Relaxed structures: Na3BS3

In Na3BS3, a fraction x of the S atoms was replaced by Se. Every composition used one cell of 14 atoms with 6 of these sites, and the atoms and the lattice relaxed.

Na3BSeS2 (C2/c), relaxed in PBEsol (VASP):
{"group": "C2/c", "cell": {"a": 11.908, "b": 6.754, "c": 8.468, "beta": 117.83}, "sites": [["B", "4e", 0, 0.0737, 0.75], ["Na", "4c", 0.25, 0.25, 0], ["Na", "8f", 0.0983, 0.2744, 0.5048], ["S", "8f", 0.1347, 0.0553, 0.2513], ["Se", "4e", 0, 0.373, 0.75]]}

Na3BSeS2 (C2/c), relaxed in r2SCAN+D3(BJ) (GPAW):
{"group": "C2/c", "cell": {"a": 11.739, "b": 6.695, "c": 8.384, "beta": 117.48}, "sites": [["B", "4e", 0, 0.0729, 0.75], ["Na", "4c", 0.25, 0.25, 0], ["Na", "8f", 0.1003, 0.2775, 0.5053], ["S", "8f", 0.1362, 0.0571, 0.2498], ["Se", "4e", 0, 0.3744, 0.75]]}

Na3BSeS2 (C2/c), relaxed in LDA (CP2K):
{"group": "C2/c", "cell": {"a": 11.636, "b": 6.646, "c": 8.291, "beta": 117.28}, "sites": [["B", "4e", 0, 0.0728, 0.75], ["Na", "4c", 0.25, 0.25, 0], ["Na", "8f", 0.1003, 0.2749, 0.5051], ["S", "8f", 0.1361, 0.0578, 0.2476], ["Se", "4e", 0, 0.3754, 0.75]]}

Na3BSe2S (Cc), relaxed in PBEsol (VASP):
{"group": "Cc", "cell": {"a": 12.084, "b": 6.823, "c": 8.594, "beta": 117.82}, "sites": [["B", "4a", 0.0032, 0.0765, 0.75], ["Na", "4a", 0.0978, 0.2735, 0.5039], ["Na", "4a", 0.2507, 0.2487, 0.9967], ["Na", "4a", 0.405, 0.22, 0.4961], ["S", "4a", 0.1337, 0.0547, 0.2519], ["Se", "4a", 0.0003, 0.3705, 0.7498], ["Se", "4a", 0.3595, 0.4368, 0.7515]]}

Na3BSe2S (Cc), relaxed in r2SCAN+D3(BJ) (GPAW):
{"group": "Cc", "cell": {"a": 11.9, "b": 6.765, "c": 8.499, "beta": 117.38}, "sites": [["B", "4a", 0.0034, 0.0755, 0.7484], ["Na", "4a", 0.0993, 0.2775, 0.5022], ["Na", "4a", 0.2484, 0.2438, 0.0037], ["Na", "4a", 0.4029, 0.2163, 0.4948], ["S", "4a", 0.1362, 0.0565, 0.2495], ["Se", "4a", 0.0011, 0.3717, 0.749], ["Se", "4a", 0.3588, 0.4353, 0.7525]]}

Na3BSe2S (Cc), relaxed in LDA (CP2K):
{"group": "Cc", "cell": {"a": 11.823, "b": 6.706, "c": 8.42, "beta": 117.36}, "sites": [["B", "4a", 0.003, 0.0751, 0.7467], ["Na", "4a", 0.0999, 0.2751, 0.504], ["Na", "4a", 0.2471, 0.2412, 0.0057], ["Na", "4a", 0.4041, 0.2183, 0.4946], ["S", "4a", 0.136, 0.0581, 0.2476], ["Se", "4a", 0.0012, 0.3728, 0.7484], ["Se", "4a", 0.3587, 0.4342, 0.753]]}

Na6B2Se5S (P1), relaxed in PBEsol (VASP):
14
Lattice="-2.8575 -3.434 -5.3805 -2.8374 3.4171 -5.3804 8.6664 0.0253 0.0115" pbc="T T T"
Se 1.625 -0.429 -9.245
Se -2.73 0.43 -9.249
Na -0.037 1.664 -8.108
Na 1.002 -1.553 -6.433
Na -3.378 1.506 -6.402
B 3.652 -2.89 -5.404
Se 3.655 -0.884 -5.367
Se -0.679 0.894 -5.381
B -0.685 2.885 -5.38
Na 2.02 1.531 -4.409
Na 6.298 -1.471 -4.277
Na -1.403 1.684 -2.674
Se 1.358 0.454 -1.507
S 5.779 -0.348 -1.417

Na6B2Se5S (P1), relaxed in r2SCAN+D3(BJ) (GPAW):
14
Lattice="-2.7929 -3.3935 -5.3042 -2.7854 3.4005 -5.3127 8.5664 0.0093 -0.0298" pbc="T T T"
Se 1.661 -0.427 -9.144
Se -2.632 0.447 -9.121
Na 1.001 -1.503 -6.367
Na -3.327 1.484 -6.344
B 3.627 -2.875 -5.363
Se 3.637 -0.871 -5.33
Se -0.654 0.88 -5.327
B -0.658 2.87 -5.321
Na 6.267 -1.448 -4.25
Na 2.012 1.494 -4.341
Na 2.873 -1.698 -2.678
Na 7.172 1.685 -2.68
S 5.682 -0.373 -1.452
Se 1.328 0.45 -1.514

Na3BSe3 (C2/c), relaxed in PBEsol (VASP):
{"group": "C2/c", "cell": {"a": 12.213, "b": 6.887, "c": 8.702, "beta": 117.7}, "sites": [["B", "4e", 0, 0.0786, 0.75], ["Na", "4c", 0.25, 0.25, 0], ["Na", "8f", 0.0958, 0.2798, 0.5038], ["Se", "4e", 0, 0.3679, 0.75], ["Se", "8f", 0.1396, 0.0634, 0.2483]]}

Na3BSe3 (C2/c), relaxed in r2SCAN+D3(BJ) (GPAW):
{"group": "C2/c", "cell": {"a": 12.065, "b": 6.828, "c": 8.622, "beta": 117.46}, "sites": [["B", "4e", 0, 0.0783, 0.75], ["Na", "4c", 0.25, 0.25, 0], ["Na", "8f", 0.0967, 0.2827, 0.5034], ["Se", "4e", 0, 0.3699, 0.75], ["Se", "8f", 0.141, 0.0644, 0.2475]]}

Na3BSe3 (C2/c), relaxed in LDA (CP2K):
{"group": "C2/c", "cell": {"a": 11.997, "b": 6.768, "c": 8.546, "beta": 117.45}, "sites": [["B", "4e", 0, 0.078, 0.75], ["Na", "4c", 0.25, 0.25, 0], ["Na", "8f", 0.0965, 0.2814, 0.5042], ["Se", "4e", 0, 0.3709, 0.75], ["Se", "8f", 0.141, 0.0658, 0.2469]]}
